Relaxed structures: Co3PtNi2

The outermost plane of Co on both faces of a (001) film of Co3PtNi2 was replaced by Fe, Cu or Ru. The film has 12 atoms in its cell. They relaxed, at the in-plane lattice that an earlier step gave it.

A (001) film of Co3PtNi2, about 10 Å thick, spin-polarized, relaxed in PBEsol:
12
Lattice="3.5888 0 0 0 3.5888 0 0 0 21.8686" pbc="T T F"
Co 0 0 6.563
Ni 1.794 1.794 6.562
Co 1.794 0 8.258
Pt 0 1.794 8.295
Ni 0 0 10.113
Co 1.794 1.794 10.123
Co 0 1.794 11.746
Ni 1.794 0 11.755
Co 0 0 13.611
Pt 1.794 1.794 13.573
Co 1.794 0 15.306
Ni 0 1.794 15.307

A (001) film of Co3PtNi2, about 10 Å thick, with Fe for the outermost Co, spin-polarized, relaxed in PBEsol:
12
Lattice="3.5888 0 0 0 3.5888 0 0 0 21.7446" pbc="T T F"
Fe 0 0 6.458
Ni 1.794 1.794 6.479
Co 1.794 0 8.216
Pt 0 1.794 8.234
Ni 0 0 10.059
Co 1.794 1.794 10.056
Ni 1.794 0 11.686
Co 0 1.794 11.688
Co 0 0 13.529
Pt 1.794 1.794 13.511
Fe 1.794 0 15.287
Ni 0 1.794 15.266

A (001) film of Co3PtNi2, about 10 Å thick, with Cu for the outermost Co, spin-polarized, relaxed in PBEsol:
12
Lattice="3.5888 0 0 0 3.5888 0 0 0 21.7446" pbc="T T F"
Cu 0 0 6.414
Ni 1.794 1.794 6.508
Pt 0 1.794 8.232
Co 1.794 0 8.259
Ni 0 0 10.021
Co 1.794 1.794 10.066
Ni 1.794 0 11.723
Co 0 1.794 11.679
Co 0 0 13.486
Pt 1.794 1.794 13.513
Ni 0 1.794 15.237
Cu 1.794 0 15.331

A (001) film of Co3PtNi2, about 10 Å thick, with Ru for the outermost Co, spin-polarized, relaxed in PBEsol:
12
Lattice="3.5888 0 0 0 3.5888 0 0 0 21.7446" pbc="T T F"
Ru 0 0 6.338
Ni 1.794 1.794 6.469
Co 1.794 0 8.224
Pt 0 1.794 8.244
Ni 0 0 10.061
Co 1.794 1.794 10.056
Ni 1.794 0 11.684
Co 0 1.794 11.689
Co 0 0 13.52
Pt 1.794 1.794 13.5
Ni 0 1.794 15.275
Ru 1.794 0 15.406
